Monoclinic CdMnS2 from first principles

This crystal was built from CdMnTe2 (P-3m1; itself made from MnTe by substitution) by replacing Te by S.

How was it computed?
We optimised the atoms and lattice with plane-wave PBE in VASP, keeping the symmetry. We then ran PBEsol (GPAW) on the result. For comparison we relaxed it with the machine-learned potential PET-OMat-S.

Computing times, on virtual CPUs of a shared server
Method | k-points | One run
PBE (VASP) | 7×4×7 | not given
PBEsol (GPAW) | 7×4×7 | 5 min on 4 CPUs
PET-OMat-S | n/a | under 1 s on 1 CPU
One run is the wall time to compute the 8-atom cell from scratch, at fixed geometry with those k-points, plus any analysis of its bands, orbitals and charges, which differs between methods.

The relaxed crystal lies within 0.1 Å of the higher symmetry P-3m1. In a test of crystals so near a higher symmetry, about one in twenty had stopped over 1 meV per atom short of its minimum. The formation energy's elemental references include antiferromagnetic fcc Mn and the S8 molecule. Bulk CdMnS2 was computed with one antiparallel order, which can lower its symmetry. At its relaxed geometry under PBE, the parallel order ends about 55 meV per magnetic atom higher, and no other order was tried.

Where are the atoms?
The crystal is monoclinic (C2/m). Its 8-atom cell in fractional coordinates:
a, b, c = 3.751, 6.525, 7.328 Å; α, β, γ = 63.32°, 104.83°, 90°
Mn 0 0 0
Mn 0.5 0.5 0
Cd 0.25 0.75 0.5
Cd 0.75 0.25 0.5
S 0.1147 0.2185 0.2295
S 0.8853 0.7815 0.7705
S 0.6147 0.7185 0.2295
S 0.3853 0.2815 0.7705

What does the calculation predict?
Property | Method and value
Band gap (eV) | PBE gives 0.63, PBEsol gives 0.48
Formation energy (eV/atom) | PBE gives −0.480, PET-OMat-S gives −0.491
Volume per atom (Å³) | PBE gives 19.19, PET-OMat-S gives 19.29
Bulk modulus (GPa) | PET-OMat-S gives 73
Harmonic-mean electron mass (m_e) | PBE gives 0.466
Harmonic-mean hole mass (m_e) | PBE gives 0.52

In PBE the gap is direct; the valence edge is mainly S p and Mn d; the conduction edge is mainly Mn d.

What is known of its stability?
At 0 K, PET-OMat-S finds no imaginary vibration in a supercell of 32 atoms.